Crystal record: InPS3Se (P1)

The starting structure is a calculated one from the Open Quantum Materials Database.

Our DFT code relaxed the cell in HSE06, with our DFT code's soft PAW datasets, plane waves to 420 eV, Gaussian smearing of 0.02 eV. A copy was also relaxed with r2SCAN (our DFT code), the machine-learned potential PET-OMAD-S+D3(BJ) and PBEsol (our DFT code).

Computing times, on virtual CPUs of a shared AMD EPYC server
Method | k-points | One run
HSE06 (our DFT code) | 6×6×6 | 95 s on 4 CPUs
HSE06 (VASP) | 2×2×2 | not given
PBEsol (our DFT code) | 6×6×6 | 78 s on 1 CPU
r2SCAN (our DFT code) | 6×6×6 | 1.8 min on 1 CPU
TM (VASP) | 6×6×6 | not given
rSCAN (VASP) | 6×6×6 | not given
RS-DDH (our DFT code) | 3×3×3 | 44 s on 1 CPU
PET-OMAD-S+D3(BJ) | n/a | under 1 s on 1 CPU
One run is the wall time to compute the 6-atom cell from scratch, at fixed geometry with those k-points, plus any analysis of its bands, orbitals and charges, which differs between methods. One run of RS-DDH (our DFT code) leaves out the run for its permittivity. Semilocal runs correct the energies, forces and stresses of HSE06 (VASP) for a coarse k-mesh, and a single run's time leaves them out.

The formation energy's elemental references include orthorhombic P and the S8 molecule.

Triclinic, P1 (No. 1), with a = 5.820 Å, b = 5.930 Å, c = 6.139 Å, α = 117.6°, β = 118.1°, γ = 90.2°
P (0.257, 0.760, 0.506)
S (0.178, 0.092, 0.742), (0.361, 0.839, 0.268), (0.568, 0.649, 0.737)
Se (0.885, 0.434, 0.255)
In (0.000, 0.001, 0.003)

In has 3 S at 2.50 to 2.51 and 1 Se at 2.60 Å; P has 3 S at 2.04 to 2.05 and 1 Se at 2.21 Å.

Property | Method and value
Formation energy (eV/atom) | HSE06 gives −0.429, r2SCAN gives −0.479, PET-OMAD-S+D3(BJ) gives −0.405, PBEsol gives −0.356
Mean static permittivity | PBEsol gives 10.1
Bulk modulus (GPa) | PET-OMAD-S+D3(BJ) gives 28, PBEsol gives 20
Long-wavelength refractive index | PBEsol gives 2.54
Shear modulus (GPa) | PET-OMAD-S+D3(BJ) gives 14, PBEsol gives 12

At 0 K, PBEsol finds no imaginary vibration at the zone centre.